Relaxed structures: Pt3Au

In Pt3Au, one Au atom in 8 was replaced by Zn, Ga or Ag. All runs used one cell of 32 atoms, in which the atoms and the lattice relaxed.

Pt3Au (Cmmm), relaxed in r2SCAN (VASP):
{"group": "Cmmm", "cell": {"a": 5.626, "b": 8.023, "c": 2.804}, "sites": [["Au", "2d", 0, 0, 0.5], ["Pt", "2c", 0, 0.5, 0.5], ["Pt", "4e", 0.25, 0.25, 0]]}

Zn substituting for Au in Pt3Au (Cmmm), 1 in 8, relaxed in r2SCAN (VASP):
{"group": "Fmmm", "cell": {"a": 11.185, "b": 11.204, "c": 16.031}, "sites": [["Au", "4a", 0, 0, 0], ["Au", "8c", 0, 0.25, 0.25], ["Au", "8f", 0.25, 0.25, 0.25], ["Au", "8g", 0.2468, 0, 0.5], ["Pt", "8d", 0.25, 0, 0.25], ["Pt", "8e", 0.25, 0.25, 0], ["Pt", "8h", 0, 0.2456, 0.5], ["Pt", "8i", 0, 0, 0.249], ["Pt", "32p", 0.1229, 0.1229, 0.3766], ["Pt", "32p", 0.1255, 0.1257, 0.1243], ["Zn", "4b", 0, 0, 0.5]]}

Zn substituting for Au in Pt3Au (Cmmm), 1 in 8, relaxed in PBEsol (Quantum ESPRESSO):
{"group": "Fmmm", "cell": {"a": 11.1, "b": 11.123, "c": 15.887}, "sites": [["Au", "4a", 0, 0, 0], ["Au", "8c", 0, 0.25, 0.25], ["Au", "8f", 0.25, 0.25, 0.25], ["Au", "8g", 0.2468, 0, 0.5], ["Pt", "8d", 0.25, 0, 0.25], ["Pt", "8e", 0.25, 0.25, 0], ["Pt", "8h", 0, 0.246, 0.5], ["Pt", "8i", 0, 0, 0.2493], ["Pt", "32p", 0.1231, 0.1232, 0.3764], ["Pt", "32p", 0.1254, 0.1256, 0.1243], ["Zn", "4b", 0, 0, 0.5]]}

Ga substituting for Au in Pt3Au (Cmmm), 1 in 8, relaxed in r2SCAN (VASP):
{"group": "Fmmm", "cell": {"a": 11.206, "b": 11.211, "c": 16.011}, "sites": [["Au", "4a", 0, 0, 0], ["Au", "8c", 0, 0.25, 0.25], ["Au", "8f", 0.25, 0.25, 0.25], ["Au", "8g", 0.249, 0, 0.5], ["Ga", "4b", 0, 0, 0.5], ["Pt", "8d", 0.25, 0, 0.25], ["Pt", "8e", 0.25, 0.25, 0], ["Pt", "8h", 0, 0.2458, 0.5], ["Pt", "8i", 0, 0, 0.249], ["Pt", "32p", 0.1229, 0.1226, 0.3771], ["Pt", "32p", 0.1254, 0.1259, 0.1246]]}

Ga substituting for Au in Pt3Au (Cmmm), 1 in 8, relaxed in PBEsol (Quantum ESPRESSO):
{"group": "Fmmm", "cell": {"a": 11.12, "b": 11.137, "c": 15.854}, "sites": [["Au", "4a", 0, 0, 0], ["Au", "8c", 0, 0.25, 0.25], ["Au", "8f", 0.25, 0.25, 0.25], ["Au", "8g", 0.2489, 0, 0.5], ["Ga", "4b", 0, 0, 0.5], ["Pt", "8d", 0.25, 0, 0.25], ["Pt", "8e", 0.25, 0.25, 0], ["Pt", "8h", 0, 0.2464, 0.5], ["Pt", "8i", 0, 0, 0.2493], ["Pt", "32p", 0.1232, 0.1229, 0.3769], ["Pt", "32p", 0.1253, 0.1257, 0.1246]]}

Ag substituting for Au in Pt3Au (Cmmm), 1 in 8, relaxed in r2SCAN (VASP):
{"group": "Fmmm", "cell": {"a": 11.196, "b": 11.242, "c": 16.066}, "sites": [["Ag", "4b", 0, 0, 0.5], ["Au", "4a", 0, 0, 0], ["Au", "8c", 0, 0.25, 0.25], ["Au", "8f", 0.25, 0.25, 0.25], ["Au", "8g", 0.2485, 0, 0.5], ["Pt", "8d", 0.25, 0, 0.25], ["Pt", "8e", 0.25, 0.25, 0], ["Pt", "8h", 0, 0.2492, 0.5], ["Pt", "8i", 0, 0, 0.2499], ["Pt", "32p", 0.1246, 0.1247, 0.375], ["Pt", "32p", 0.1252, 0.1251, 0.1247]]}

Ag substituting for Au in Pt3Au (Cmmm), 1 in 8, relaxed in PBEsol (Quantum ESPRESSO):
{"group": "Fmmm", "cell": {"a": 11.118, "b": 11.16, "c": 15.895}, "sites": [["Ag", "4b", 0, 0, 0.5], ["Au", "4a", 0, 0, 0], ["Au", "8c", 0, 0.25, 0.25], ["Au", "8f", 0.25, 0.25, 0.25], ["Au", "8g", 0.2486, 0, 0.5], ["Pt", "8d", 0.25, 0, 0.25], ["Pt", "8e", 0.25, 0.25, 0], ["Pt", "8h", 0, 0.2493, 0.5], ["Pt", "8i", 0, 0, 0.2499], ["Pt", "32p", 0.1246, 0.1248, 0.375], ["Pt", "32p", 0.1251, 0.1251, 0.1247]]}
